Computed properties of Fe2Co2NiPt (P4mm)

This crystal was derived from FeCoNi (Fmm2; itself made from Fe by substitution) by making a 1 + 1 superlattice of Ni and Pt (001) planes.

We optimised the atoms and lattice with plane-wave PBEsol in VASP, keeping the symmetry. We then ran r2SCAN (VASP) on the result. For comparison we relaxed it with the machine-learned potential MACE-MPA-0.

Computing times, on virtual CPUs of a shared server
Method | k-points | One run
PBEsol (VASP) | 16×16×4 | 2.4 min on 8 CPUs
r2SCAN (VASP) | 16×16×4 | 12 min on 8 CPUs
MACE-MPA-0 | n/a | under 1 s on 1 CPU
One run is the wall time to compute the 6-atom cell from scratch, at fixed geometry with those k-points, plus any analysis of its bands, orbitals and charges, which differs between methods.

The density of states is a broadened average over interpolated bands, and can be 20% or more from the value at the Fermi level itself. The spins were started parallel, and another order may lie lower. The k-mesh alone can make changes of about 3% in the density of states, so its trend here is hardly resolved.

data_Fe2Co2NiPt
_symmetry_space_group_name_H-M 'P4mm'
_symmetry_Int_Tables_number 99
_cell_length_a 2.575
_cell_length_b 2.575
_cell_length_c 10.5
_cell_angle_alpha 90
_cell_angle_beta 90
_cell_angle_gamma 90
loop_
_atom_site_label
_atom_site_fract_x
_atom_site_fract_y
_atom_site_fract_z
Fe1 0.5 0.5 0.5164
Fe2 0 0 0.9922
Co1 0.5 0.5 0.1521
Co2 0 0 0.6761
Pt1 0 0 0.3321
Ni1 0.5 0.5 0.8311

At 0 K, MACE-MPA-0 finds no imaginary vibration at the zone centre.

Formation energy (eV/atom): PBEsol gives 0.005, MACE-MPA-0 gives −0.031
Spin moment per atom (μB): PBEsol gives 1.57, r2SCAN gives 1.72
Volume per atom (Å³): PBEsol gives 11.60, MACE-MPA-0 gives 12.24
Bulk modulus (GPa): MACE-MPA-0 gives 188
Density of states within 0.4 eV of E_F (states/eV per atom): PBEsol gives 1.18, r2SCAN gives 0.90

It has no band gap in PBEsol, and the states at the Fermi level are mainly Co d and Fe d. The force field EAM has no result, as it relaxes the crystal to another structure.